Crystal record: Nb2MoWFe8 (P3m1)

This crystal was derived from HfWFe4 (P63mc; itself made from TaCr2 by substitution) by replacing 50% of the W by Mo in an ordered pattern, then replacing Hf by Nb.

Structure relaxed by PBEsol in our DFT code. Also run on that structure: r2SCAN (our DFT code) and LDA (VASP). Relaxed separately: the machine-learned potential PET-OMat-S.

Computing times, on virtual CPUs of a shared Intel Xeon (Granite Rapids) server
Method | k-points | One run
PBEsol (our DFT code) | 8×8×4 | 82 s on 12 CPUs
LDA (VASP) | 8×8×4 | not given
r2SCAN (our DFT code) | 8×8×4 | 5.8 min on 2 CPUs
PET-OMat-S | n/a | under 1 s on 1 CPU
One run is the wall time to compute the 12-atom cell from scratch, at fixed geometry with those k-points, plus any analysis of its bands, orbitals and charges, which differs between methods.

The density of states is a broadened average over interpolated bands, and can be 20% or more from the value at the Fermi level itself. Bulk Nb2MoWFe8 was computed with parallel spins. At its relaxed geometry under PBEsol, one antiparallel start ends within 15 meV per magnetic atom, so the true order is left open.

The crystal is trigonal (P3m1). Its primitive cell in fractional coordinates:
a, b, c = 4.665, 4.665, 7.691 Å; α, β, γ = 90°, 90°, 120°
Fe 0.1712 0.3425 0.7493
Fe 0.1712 0.8288 0.7493
Fe 0.342 0.171 0.2486
Fe 0.829 0.658 0.2486
Fe 0 0 0.9991
Fe 0.6575 0.8288 0.7493
Fe 0.829 0.171 0.2486
Fe 0 0 0.4999
Nb 0.3333 0.6667 0.4344
Nb 0.6667 0.3333 0.933
Mo 0.6667 0.3333 0.5701
W 0.3333 0.6667 0.0698

Formation energy (eV/atom): PET-OMat-S gives −0.065
Spin moment per atom (μB): r2SCAN gives 1.50, LDA gives 0.20
Volume per atom (Å³): PET-OMat-S gives 12.55
Bulk modulus (GPa): PET-OMat-S gives 156
Density of states within 0.4 eV of E_F (states/eV per atom): r2SCAN gives 0.95, LDA gives 1.40

At 0 K, PET-OMat-S finds no imaginary vibration in a supercell of 48 atoms.